Crystal record: SrRuSn3 (I4mm)

SrRuSn3 was derived from SrRuGe3 (I4mm) by replacing Ge by Sn.

Our DFT code relaxed the cell in r2SCAN, with our DFT code's soft PAW datasets, plane waves to 500 eV, Gaussian smearing of 0.1 eV. A copy was also relaxed with PBEsol (our DFT code).

Computing times, on virtual CPUs of a shared AMD EPYC server
Method | k-points | One run
r2SCAN (our DFT code) | 8×8×8 | 87 s on 1 CPU
PBEsol (our DFT code) | 8×8×8 | 42 s on 1 CPU
LAK (VASP) | 8×8×8 | not given
OFR2 (VASP) | 8×8×8 | not given
HSE06 (our DFT code) | 7×7×7 | 2.6 min on 6 CPUs
One run is the wall time to compute the 5-atom cell from scratch, at fixed geometry with those k-points, plus any analysis of its bands, orbitals and charges, which differs between methods.

The plasma energy is the unscreened one, from the bands' slopes on the Fermi surface, which was sampled on a fine grid of its own, and not on the k-mesh. It is not the plasmon's energy, which is shifted by transitions between bands. Among metals that have been measured, Drude fits to optical data mostly come within 10% of such values for simple and noble metals. They are up to about 40% lower for transition metals and their compounds, and lower still for strongly correlated ones. The mean over directions is a root mean square. The product ρλ of resistivity and mean free path follows from the Fermi surface alone, which was sampled on a fine grid of its own, and not on the k-mesh. It assumes one mean free path λ for all electrons, and gives neither ρ nor λ by itself. The smaller it is, the less resistivity a thin film's or wire's surfaces add. As a guide to real films it is rough: among metals that have been measured, fits to resistivity against thickness match it for some, and are larger for most, at times tenfold. The mean over directions is a harmonic one.

The crystal is tetragonal (I4mm). Its primitive cell in POSCAR format:
SrRuSn3
1.0
-4.8352 0 0
0 4.8352 0
2.4176 -2.4176 -5.5377
Sn Sr Ru
3 1 1
Direct
0.427 0.427 0.854
0.7463 0.2463 0.4926
0.2463 0.7463 0.4926
0.9973 0.9973 0.9946
0.655 0.655 0.3099

At 0 K, PBEsol finds it unstable against strain, though PBEsol in the program VASP finds no imaginary vibration at the zone centre.

Property | r2SCAN | PBEsol
Formation energy (eV/atom) | −0.371 | −0.378
Volume per atom (Å³) | 25.89 | 25.29
Drude plasma energy (mean over directions), in eV | 3.69 | 3.68
Resistivity times mean free path, ρλ (mean over directions), in 10⁻¹⁶ Ω m² | 15.9 | 15.5

It has no band gap in r2SCAN, and the states at the Fermi level are mainly Sn p and Ru d. It has none in HSE06 either. TM in the program VASP has no result, as its relaxation didn't settle in 14 steps.